Relaxed structures: Cd2HgS2Te

In Cd2HgS2Te, every Hg atom was replaced by Be, Mg, Zn or Pb. Each began in the structure of Cd2HgS2Te, and the atoms and the lattice relaxed within its symmetry.

Cd2HgS2Te (I-4m2), relaxed in LDA (GPAW):
{"group": "I-4m2", "cell": {"a": 4.258, "c": 17.754}, "sites": [["Cd", "4e", 0, 0, 0.3463], ["Hg", "2a", 0, 0, 0], ["S", "4f", 0, 0.5, 0.5781], ["Te", "2c", 0, 0.5, 0.25]]}

Cd2HgS2Te (I-4m2), relaxed in r2SCAN+rVV10 (our DFT code):
{"group": "I-4m2", "cell": {"a": 4.341, "c": 17.932}, "sites": [["Cd", "4e", 0, 0, 0.3473], ["Hg", "2a", 0, 0, 0], ["S", "4f", 0, 0.5, 0.5771], ["Te", "2c", 0, 0.5, 0.25]]}

Cd2BeS2Te (I-4m2), relaxed in PBEsol (VASP):
{"group": "I-4m2", "cell": {"a": 3.997, "c": 17.602}, "sites": [["Be", "2a", 0, 0, 0], ["Cd", "4e", 0, 0, 0.3571], ["S", "4f", 0, 0.5, 0.5555], ["Te", "2c", 0, 0.5, 0.25]]}

Cd2BeS2Te (I-4m2), relaxed in r2SCAN (our DFT code):
{"group": "I-4m2", "cell": {"a": 4.027, "c": 17.782}, "sites": [["Be", "2a", 0, 0, 0], ["Cd", "4e", 0, 0, 0.3568], ["S", "4f", 0, 0.5, 0.556], ["Te", "2c", 0, 0.5, 0.25]]}

Cd2BeS2Te (I-4m2), relaxed in LDA (GPAW):
{"group": "I-4m2", "cell": {"a": 3.956, "c": 17.317}, "sites": [["Be", "2a", 0, 0, 0], ["Cd", "4e", 0, 0, 0.3566], ["S", "4f", 0, 0.5, 0.5562], ["Te", "2c", 0, 0.5, 0.25]]}

Cd2BeS2Te (I-4m2), relaxed in r2SCAN+rVV10 (our DFT code):
{"group": "I-4m2", "cell": {"a": 4.009, "c": 17.708}, "sites": [["Be", "2a", 0, 0, 0], ["Cd", "4e", 0, 0, 0.3569], ["S", "4f", 0, 0.5, 0.5559], ["Te", "2c", 0, 0.5, 0.25]]}

Cd2MgS2Te (I-4m2), relaxed in PBEsol (VASP):
{"group": "I-4m2", "cell": {"a": 4.283, "c": 17.512}, "sites": [["Cd", "4e", 0, 0, 0.3504], ["Mg", "2a", 0, 0, 0], ["S", "4f", 0, 0.5, 0.5701], ["Te", "2c", 0, 0.5, 0.25]]}

Cd2MgS2Te (I-4m2), relaxed in r2SCAN (our DFT code):
{"group": "I-4m2", "cell": {"a": 4.305, "c": 17.699}, "sites": [["Cd", "4e", 0, 0, 0.3506], ["Mg", "2a", 0, 0, 0], ["S", "4f", 0, 0.5, 0.5696], ["Te", "2c", 0, 0.5, 0.25]]}

Cd2MgS2Te (I-4m2), relaxed in LDA (GPAW):
{"group": "I-4m2", "cell": {"a": 4.228, "c": 17.262}, "sites": [["Cd", "4e", 0, 0, 0.3499], ["Mg", "2a", 0, 0, 0], ["S", "4f", 0, 0.5, 0.5709], ["Te", "2c", 0, 0.5, 0.25]]}

Cd2MgS2Te (I-4m2), relaxed in r2SCAN+rVV10 (our DFT code):
{"group": "I-4m2", "cell": {"a": 4.293, "c": 17.55}, "sites": [["Cd", "4e", 0, 0, 0.3509], ["Mg", "2a", 0, 0, 0], ["S", "4f", 0, 0.5, 0.5694], ["Te", "2c", 0, 0.5, 0.25]]}

Cd2ZnS2Te (I-4m2), relaxed in PBEsol (VASP):
{"group": "I-4m2", "cell": {"a": 4.166, "c": 17.666}, "sites": [["Cd", "4e", 0, 0, 0.3525], ["S", "4f", 0, 0.5, 0.5654], ["Te", "2c", 0, 0.5, 0.25], ["Zn", "2a", 0, 0, 0]]}

Cd2ZnS2Te (I-4m2), relaxed in r2SCAN (our DFT code):
{"group": "I-4m2", "cell": {"a": 4.2, "c": 17.79}, "sites": [["Cd", "4e", 0, 0, 0.3527], ["S", "4f", 0, 0.5, 0.5652], ["Te", "2c", 0, 0.5, 0.25], ["Zn", "2a", 0, 0, 0]]}

Cd2ZnS2Te (I-4m2), relaxed in LDA (GPAW):
{"group": "I-4m2", "cell": {"a": 4.106, "c": 17.4}, "sites": [["Cd", "4e", 0, 0, 0.3523], ["S", "4f", 0, 0.5, 0.5656], ["Te", "2c", 0, 0.5, 0.25], ["Zn", "2a", 0, 0, 0]]}

Cd2ZnS2Te (I-4m2), relaxed in r2SCAN+rVV10 (our DFT code):
{"group": "I-4m2", "cell": {"a": 4.182, "c": 17.673}, "sites": [["Cd", "4e", 0, 0, 0.3529], ["S", "4f", 0, 0.5, 0.565], ["Te", "2c", 0, 0.5, 0.25], ["Zn", "2a", 0, 0, 0]]}

Cd2PbS2Te (I-4m2), unstable to distortion according to a learned potential, relaxed in PBEsol (VASP):
{"group": "I-4m2", "cell": {"a": 4.43, "c": 19.008}, "sites": [["Cd", "4e", 0, 0, 0.3386], ["Pb", "2a", 0, 0, 0], ["S", "4f", 0, 0.5, 0.5921], ["Te", "2c", 0, 0.5, 0.25]]}

Cd2PbS2Te (I-4m2), unstable to distortion according to a learned potential, relaxed in r2SCAN (our DFT code):
{"group": "I-4m2", "cell": {"a": 4.467, "c": 19.197}, "sites": [["Cd", "4e", 0, 0, 0.3386], ["Pb", "2a", 0, 0, 0], ["S", "4f", 0, 0.5, 0.5921], ["Te", "2c", 0, 0.5, 0.25]]}

Cd2PbS2Te (I-4m2), unstable to distortion according to a learned potential, relaxed in LDA (GPAW):
{"group": "I-4m2", "cell": {"a": 4.361, "c": 18.787}, "sites": [["Cd", "4e", 0, 0, 0.3381], ["Pb", "2a", 0, 0, 0], ["S", "4f", 0, 0.5, 0.593], ["Te", "2c", 0, 0.5, 0.25]]}

Cd2PbS2Te (I-4m2), unstable to distortion according to a learned potential, relaxed in r2SCAN+rVV10 (our DFT code):
{"group": "I-4m2", "cell": {"a": 4.44, "c": 19.113}, "sites": [["Cd", "4e", 0, 0, 0.3386], ["Pb", "2a", 0, 0, 0], ["S", "4f", 0, 0.5, 0.5922], ["Te", "2c", 0, 0.5, 0.25]]}

Cd2PbS2Te (I-4m2), held on the lattice of Cd2HgS2Te, relaxed in HSE06 (our DFT code):
{"group": "I-4m2", "cell": {"a": 4.348, "c": 18.203}, "sites": [["Cd", "4e", 0, 0, 0.3394], ["Pb", "2a", 0, 0, 0], ["S", "4f", 0, 0.5, 0.5922], ["Te", "2c", 0, 0.5, 0.25]]}

Cd2PbS2Te (I-4m2), held on the lattice of Cd2HgS2Te, relaxed in PBEsol (VASP):
{"group": "I-4m2", "cell": {"a": 4.316, "c": 18.002}, "sites": [["Cd", "4e", 0, 0, 0.3396], ["Pb", "2a", 0, 0, 0], ["S", "4f", 0, 0.5, 0.5925], ["Te", "2c", 0, 0.5, 0.25]]}

Cd2PbS2Te (I-4m2), held on the lattice of Cd2HgS2Te, relaxed in r2SCAN (our DFT code):
{"group": "I-4m2", "cell": {"a": 4.359, "c": 18.086}, "sites": [["Cd", "4e", 0, 0, 0.3397], ["Pb", "2a", 0, 0, 0], ["S", "4f", 0, 0.5, 0.5925], ["Te", "2c", 0, 0.5, 0.25]]}

Cd2PbS2Te (I-4m2), held on the lattice of Cd2HgS2Te, relaxed in LDA (GPAW):
{"group": "I-4m2", "cell": {"a": 4.257, "c": 17.755}, "sites": [["Cd", "4e", 0, 0, 0.3393], ["Pb", "2a", 0, 0, 0], ["S", "4f", 0, 0.5, 0.5933], ["Te", "2c", 0, 0.5, 0.25]]}

Cd2PbS2Te (I-4m2), held on the lattice of Cd2HgS2Te, relaxed in r2SCAN+rVV10 (our DFT code):
{"group": "I-4m2", "cell": {"a": 4.341, "c": 17.933}, "sites": [["Cd", "4e", 0, 0, 0.3399], ["Pb", "2a", 0, 0, 0], ["S", "4f", 0, 0.5, 0.5926], ["Te", "2c", 0, 0.5, 0.25]]}
